Relaxed structures: LuYAl2O6

In LuYAl2O6 at 6 GPa, every Y atom was replaced by Sc, Ti or Bi. Each began in the structure of LuYAl2O6, and the atoms and the lattice relaxed at 6 GPa within its symmetry.

LuYAl2O6 (P4/mmm), at 6 GPa, relaxed in r2SCAN (VASP):
{"group": "P4/mmm", "cell": {"a": 3.638, "c": 7.278}, "sites": [["Al", "2g", 0, 0, 0.2511], ["Lu", "1d", 0.5, 0.5, 0.5], ["O", "1a", 0, 0, 0], ["O", "1b", 0, 0, 0.5], ["O", "4i", 0, 0.5, 0.2517], ["Y", "1c", 0.5, 0.5, 0]]}

LuScAl2O6 (P4/mmm), at 6 GPa, relaxed in PBEsol (GPAW):
{"group": "P4/mmm", "cell": {"a": 3.612, "c": 7.223}, "sites": [["Al", "2g", 0, 0, 0.2476], ["Lu", "1d", 0.5, 0.5, 0.5], ["O", "1a", 0, 0, 0], ["O", "1b", 0, 0, 0.5], ["O", "4i", 0, 0.5, 0.2473], ["Sc", "1c", 0.5, 0.5, 0]]}

LuTiAl2O6 (P4/mmm), at 6 GPa, spin-polarized, relaxed in PBEsol (GPAW):
{"group": "P4/mmm", "cell": {"a": 3.609, "c": 7.187}, "sites": [["Al", "2g", 0, 0, 0.2465], ["Lu", "1d", 0.5, 0.5, 0.5], ["O", "1a", 0, 0, 0], ["O", "1b", 0, 0, 0.5], ["O", "4i", 0, 0.5, 0.2462], ["Ti", "1c", 0.5, 0.5, 0]]}

LuBiAl2O6 (P4/mmm), at 6 GPa, relaxed in PBEsol (GPAW):
{"group": "P4/mmm", "cell": {"a": 3.68, "c": 7.369}, "sites": [["Al", "2g", 0, 0, 0.2541], ["Bi", "1c", 0.5, 0.5, 0], ["Lu", "1d", 0.5, 0.5, 0.5], ["O", "1a", 0, 0, 0], ["O", "1b", 0, 0, 0.5], ["O", "4i", 0, 0.5, 0.2587]]}

LuBiAl2O6 (P4/mmm), at 6 GPa, relaxed in r2SCAN (VASP):
{"group": "P4/mmm", "cell": {"a": 3.671, "c": 7.353}, "sites": [["Al", "2g", 0, 0, 0.2541], ["Bi", "1c", 0.5, 0.5, 0], ["Lu", "1d", 0.5, 0.5, 0.5], ["O", "1a", 0, 0, 0], ["O", "1b", 0, 0, 0.5], ["O", "4i", 0, 0.5, 0.2579]]}
